Relaxed structures from a DFT study of interstitial Fe in SiC (F-43m); neutral

They can include metastable forms, forms that only their symmetry keeps from distorting, and reference structures, such as a clean host or a free molecule. Many lattices were held, and may come from another functional.

A supercell with the defect (32 C, 1 Fe and 32 Si atoms, net moment 2 μB), relaxed in r2SCAN:
65
Lattice="0 8.7081 0 -8.7081 0 0 0 0 8.7081" pbc="T T T"
Si -6.532 2.181 0.004
Si -2.198 2.197 0.02
Si -4.352 4.351 0.003
Si 0 4.36 0.015
Si -6.509 6.508 0.013
Si -2.181 6.531 0.004
Si -4.361 8.707 0.015
Si -8.665 8.664 0.122
C -7.604 1.101 1.118
C -3.27 1.089 1.092
C -5.441 3.266 1.09
C -1.09 3.269 1.092
C -7.614 5.437 1.097
C -3.267 5.44 1.09
C -5.438 7.613 1.097
C -1.102 7.603 1.119
Si -4.352 2.179 2.174
Si 0 2.191 2.184
Si -6.528 4.355 2.178
Si -2.18 4.351 2.174
Si -8.707 6.513 2.185
Si -4.356 6.527 2.178
Si -6.514 8.706 2.185
Si -2.192 8.707 2.184
C -5.43 1.092 3.253
C -1.1 1.1 3.257
C -7.614 3.274 3.261
C -3.267 3.266 3.264
C -5.443 5.442 3.266
C -1.093 5.429 3.253
C -7.612 7.611 3.257
C -3.275 7.613 3.261
Si -0.002 0.002 4.291
Si -6.509 2.19 4.332
Si -8.707 4.361 4.337
Si -2.19 6.508 4.332
Si -4.362 8.706 4.337
Si -2.181 2.181 4.355
Si -4.355 4.355 4.351
Si -6.532 6.531 4.355
C -7.555 1.145 5.377
C -3.296 1.101 5.426
C -5.438 3.274 5.437
C -1.102 3.295 5.426
C -7.612 5.434 5.435
C -3.275 5.437 5.437
C -5.435 7.611 5.435
C -1.146 7.554 5.378
Si -6.468 0.002 6.533
Si -4.361 2.191 6.53
Si -8.664 2.299 6.487
Si -6.514 4.361 6.529
Si -2.192 4.36 6.53
Si -4.362 6.513 6.53
Si -0.002 6.467 6.533
Si -2.299 8.664 6.487
Fe -0.071 0.07 6.602
C -5.434 1.1 7.631
C -7.604 3.295 7.633
C -3.27 3.269 7.62
C -5.43 5.429 7.623
C -1.1 5.434 7.631
C -3.296 7.603 7.633
C -1.144 1.143 7.674
C -7.555 7.554 7.677

A supercell with the defect (108 C, 1 Fe and 108 Si atoms, net moment 2 μB), relaxed in r2SCAN:
217
Lattice="0 13.0622 0 -13.0622 0 0 0 0 13.0622" pbc="T T T"
Si -4.366 0.001 0.009
Si -10.883 2.181 0.003
Si -6.533 2.18 0.002
Si -2.202 2.202 0.025
Si -8.706 4.357 0.002
Si -4.36 4.361 0.003
Si -0.001 4.367 0.01
Si -10.882 6.534 0.003
Si -6.53 6.53 0.001
Si -2.179 6.533 0.002
Si -13.059 8.704 0.01
Si -8.698 8.698 0.004
Si -4.357 8.706 0.002
Si -10.859 10.859 0.017
Si -6.534 10.882 0.003
Si -2.18 10.884 0.003
Si -8.703 13.059 0.01
Si -13.016 13.016 0.124
C -11.954 1.101 1.121
C -7.617 1.09 1.093
C -3.276 1.089 1.099
C -9.795 3.268 1.091
C -5.444 3.267 1.091
C -1.09 3.275 1.098
C -11.972 5.449 1.094
C -7.618 5.443 1.091
C -3.268 5.444 1.091
C -9.793 7.617 1.093
C -5.443 7.618 1.091
C -1.09 7.617 1.093
C -11.967 9.784 1.102
C -7.617 9.792 1.093
C -3.268 9.795 1.091
C -9.784 11.967 1.102
C -5.448 11.972 1.094
C -1.101 11.954 1.121
Si -6.533 0 2.182
Si -2.186 0.001 2.189
Si -8.706 2.179 2.18
Si -4.361 2.18 2.184
Si -0.001 2.187 2.189
Si -10.883 4.357 2.18
Si -6.531 4.356 2.178
Si -2.18 4.361 2.183
Si -8.706 6.53 2.179
Si -4.355 6.532 2.178
Si 0.001 6.533 2.182
Si -10.881 8.701 2.185
Si -6.53 8.706 2.179
Si -2.179 8.706 2.18
Si -13.057 10.868 2.194
Si -8.7 10.881 2.185
Si -4.357 10.884 2.18
Si -10.868 13.057 2.193
C -9.789 1.09 3.274
C -5.445 1.089 3.268
C -1.09 1.09 3.269
C -11.972 3.271 3.271
C -7.618 3.267 3.266
C -3.268 3.267 3.267
C -9.794 5.443 3.267
C -5.443 5.443 3.266
C -1.089 5.444 3.268
C -11.972 7.616 3.27
C -7.619 7.618 3.267
C -3.268 7.618 3.266
C -9.793 9.793 3.269
C -5.444 9.794 3.267
C -1.09 9.789 3.274
C -11.971 11.971 3.271
C -7.617 11.972 3.27
C -3.271 11.972 3.271
Si -8.702 0 4.356
Si -4.359 0 4.356
Si 0.001 0 4.357
Si -10.882 2.18 4.356
Si -6.53 2.179 4.353
Si -2.179 2.18 4.356
Si -8.706 4.356 4.353
Si -4.355 4.356 4.354
Si 0.001 4.359 4.356
Si -10.883 6.532 4.355
Si -6.531 6.531 4.354
Si -2.178 6.53 4.353
Si -8.706 8.706 4.356
Si -4.356 8.706 4.353
Si 0.001 8.703 4.356
Si -10.881 10.881 4.356
Si -6.531 10.883 4.354
Si -2.18 10.882 4.357
C -11.973 1.09 5.443
C -7.615 1.09 5.438
C -3.27 1.09 5.44
C -9.793 3.269 5.44
C -5.443 3.267 5.441
C -1.09 3.27 5.44
C -11.972 5.447 5.44
C -7.619 5.444 5.442
C -3.268 5.443 5.441
C -9.795 7.619 5.443
C -5.444 7.618 5.441
C -1.09 7.614 5.437
C -11.973 9.793 5.441
C -7.62 9.795 5.443
C -3.27 9.792 5.44
C -9.793 11.972 5.44
C -5.447 11.972 5.44
C -1.091 11.973 5.443
Si -10.876 0.003 6.525
Si -6.533 0 6.525
Si -13.059 2.187 6.526
Si -8.699 2.18 6.522
Si -4.357 2.179 6.529
Si -10.881 4.362 6.524
Si -6.53 4.356 6.529
Si -2.179 4.357 6.529
Si -8.706 6.533 6.529
Si -4.356 6.53 6.529
Si 0.001 6.534 6.525
Si -10.883 8.708 6.53
Si -6.533 8.706 6.529
Si -2.181 8.698 6.521
Si -8.707 10.883 6.53
Si -4.362 10.881 6.523
Si -0.003 10.876 6.525
Si -2.187 13.059 6.526
C -9.78 1.093 7.603
C -5.451 1.09 7.612
C -1.1 1.1 7.607
C -11.968 3.278 7.608
C -7.617 3.269 7.616
C -3.268 3.268 7.618
C -9.793 5.446 7.616
C -5.444 5.443 7.617
C -1.09 5.451 7.611
C -11.973 7.618 7.616
C -7.62 7.619 7.618
C -3.27 7.617 7.616
C -9.797 9.796 7.62
C -5.446 9.793 7.616
C -1.093 9.779 7.602
C -11.965 11.965 7.607
C -7.617 11.972 7.616
C -3.279 11.967 7.607
Si -0.004 0.001 8.641
Si -8.702 0.003 8.699
Si -10.859 2.193 8.682
Si -6.533 2.18 8.705
Si -2.181 2.181 8.706
Si -13.057 4.371 8.691
Si -8.701 4.362 8.704
Si -4.357 4.357 8.706
Si -10.881 6.534 8.704
Si -6.532 6.532 8.706
Si -2.18 6.534 8.705
Si -8.707 8.708 8.706
Si -4.362 8.701 8.703
Si -0.003 8.703 8.699
Si -10.886 10.886 8.709
Si -6.533 10.881 8.704
Si -2.194 10.859 8.682
Si -4.37 13.057 8.691
C -11.909 1.146 9.732
C -1.147 11.906 9.727
C -7.62 1.09 9.796
C -3.298 1.101 9.777
C -9.785 3.278 9.791
C -5.449 3.271 9.795
C -1.102 3.299 9.777
C -11.971 5.448 9.794
C -7.617 5.447 9.795
C -3.271 5.449 9.795
C -9.793 7.618 9.796
C -5.447 7.616 9.795
C -1.091 7.62 9.796
C -11.966 9.784 9.789
C -7.618 9.793 9.796
C -3.279 9.784 9.79
C -9.784 11.965 9.788
C -5.448 11.971 9.794
Si -13.018 2.304 10.841
Si -2.301 13.016 10.839
Si -10.818 0.001 10.889
Si -6.534 0 10.885
Si -8.703 2.187 10.882
Si -4.366 2.187 10.886
Si -10.868 4.371 10.88
Si -6.533 4.359 10.885
Si -2.187 4.367 10.886
Si -8.702 6.534 10.884
Si -4.359 6.533 10.885
Si 0.001 6.534 10.885
Si -10.876 8.703 10.888
Si -6.533 8.703 10.884
Si -2.187 8.704 10.882
Si -0.002 10.819 10.887
Si -8.702 10.876 10.888
Si -4.371 10.868 10.88
Fe -0.074 0.07 10.959
C -9.784 1.1 11.986
C -5.446 1.09 11.975
C -1.146 1.147 12.031
C -11.954 3.299 11.987
C -7.617 3.27 11.975
C -3.275 3.275 11.975
C -5.445 5.444 11.974
C -1.09 5.446 11.975
C -9.788 5.451 11.976
C -11.973 7.62 11.976
C -7.614 7.614 11.975
C -3.27 7.617 11.975
C -9.779 9.779 11.979
C -5.451 9.789 11.975
C -1.1 9.784 11.985
C -11.904 11.906 12.032
C -7.62 11.973 11.976
C -3.298 11.954 11.987

A supercell with the defect (32 C, 1 Fe and 32 Si atoms, net moment 2 μB), relaxed in HSE06 with r2SCAN's correction to the forces for the k-mesh:
65
Lattice="0 8.6873 0 -8.6873 0 0 0 0 8.6873" pbc="T T T"
Si -4.35 0 0.014
Si -6.517 2.176 0.003
Si -2.193 2.196 0.021
Si -4.341 4.342 0.001
Si -8.686 4.352 0.013
Si -6.492 6.494 0.012
Si -2.175 6.517 0.003
Si -8.641 8.643 0.124
C -7.585 1.098 1.119
C -3.262 1.086 1.09
C -5.429 3.258 1.088
C -1.087 3.261 1.091
C -7.597 5.424 1.095
C -3.26 5.426 1.088
C -5.426 7.595 1.096
C -1.1 7.583 1.119
Si -2.186 0 2.179
Si -8.686 2.187 2.179
Si -4.34 2.175 2.168
Si -6.511 4.346 2.171
Si -2.173 4.342 2.169
Si -8.685 6.499 2.179
Si -4.344 6.513 2.172
Si -6.497 8.686 2.18
C -5.417 1.089 3.245
C -1.091 5.416 3.246
C -1.099 1.096 3.251
C -7.596 3.267 3.253
C -3.259 3.258 3.257
C -5.43 5.429 3.258
C -7.594 7.592 3.251
C -3.268 7.595 3.254
Si -8.686 0.005 4.282
Si -6.491 2.187 4.319
Si -2.175 2.176 4.345
Si -4.343 4.346 4.339
Si -8.685 4.352 4.325
Si -6.515 6.516 4.343
Si -2.183 6.494 4.32
Si -4.352 8.686 4.325
C -7.533 1.139 5.361
C -3.291 1.098 5.413
C -5.425 3.267 5.424
C -1.1 3.287 5.414
C -7.594 5.419 5.422
C -3.267 5.424 5.425
C -1.14 7.534 5.366
C -5.422 7.592 5.423
Si -6.454 0.005 6.514
Si -4.351 2.187 6.514
Si -8.639 2.293 6.467
Si -6.497 4.352 6.513
Si -2.185 4.352 6.514
Si -4.351 6.499 6.513
Si -0.001 6.453 6.517
Si -2.296 8.643 6.469
Fe -0.081 0.082 6.597
C -5.423 1.096 7.614
C -7.586 3.287 7.615
C -3.263 3.261 7.603
C -5.418 5.416 7.606
C -1.099 5.42 7.614
C -3.291 7.583 7.616
C -1.143 1.139 7.659
C -7.538 7.533 7.655

A supercell with the defect (32 C, 1 Fe and 32 Si atoms, net moment 2 μB), relaxed in PBEsol with r2SCAN's correction to the forces for the k-mesh:
65
Lattice="0 8.7165 0 -8.7165 0 0 0 0 8.7165" pbc="T T T"
Si -4.365 0.001 0.014
Si -6.539 2.184 0.003
Si -2.201 2.203 0.022
Si -8.715 4.367 0.014
Si -4.355 4.357 0.004
Si -6.514 6.516 0.007
Si -2.182 6.541 0.003
Si -8.666 8.668 0.121
C -7.612 1.103 1.121
C -3.274 1.089 1.095
C -5.448 3.269 1.092
C -1.091 3.272 1.095
C -7.622 5.444 1.098
C -3.271 5.446 1.092
C -5.446 7.621 1.098
C -1.105 7.61 1.121
Si -2.193 0.001 2.186
Si -8.715 2.195 2.186
Si -4.355 2.185 2.176
Si -6.533 4.361 2.18
Si -2.183 4.357 2.176
Si -8.713 6.522 2.186
Si -4.359 6.535 2.18
Si -6.52 8.715 2.186
C -5.435 1.091 3.256
C -1.105 1.104 3.26
C -7.622 3.275 3.267
C -3.271 3.269 3.269
C -5.45 5.448 3.27
C -1.093 5.434 3.256
C -7.62 7.618 3.262
C -3.277 7.621 3.267
Si -0.005 0.007 4.288
Si -6.514 2.188 4.335
Si -8.713 4.367 4.341
Si -2.186 6.516 4.335
Si -4.365 8.715 4.341
Si -2.182 2.184 4.36
Si -4.359 4.361 4.354
Si -6.538 6.54 4.359
C -7.565 1.129 5.386
C -3.3 1.103 5.433
C -5.446 3.275 5.443
C -1.105 3.298 5.433
C -7.62 5.439 5.441
C -3.277 5.444 5.443
C -5.441 7.618 5.441
C -1.131 7.563 5.386
Si -6.467 0.007 6.543
Si -4.365 2.195 6.536
Si -8.666 2.302 6.487
Si -6.52 4.367 6.534
Si -2.193 4.367 6.536
Si -4.365 6.522 6.534
Si -0.005 6.469 6.543
Si -2.3 8.668 6.487
Fe -0.08 0.08 6.618
C -5.439 1.104 7.643
C -7.612 3.298 7.642
C -3.274 3.272 7.628
C -5.435 5.434 7.63
C -1.105 5.437 7.643
C -3.3 7.61 7.642
C -1.144 1.142 7.681
C -7.565 7.563 7.668
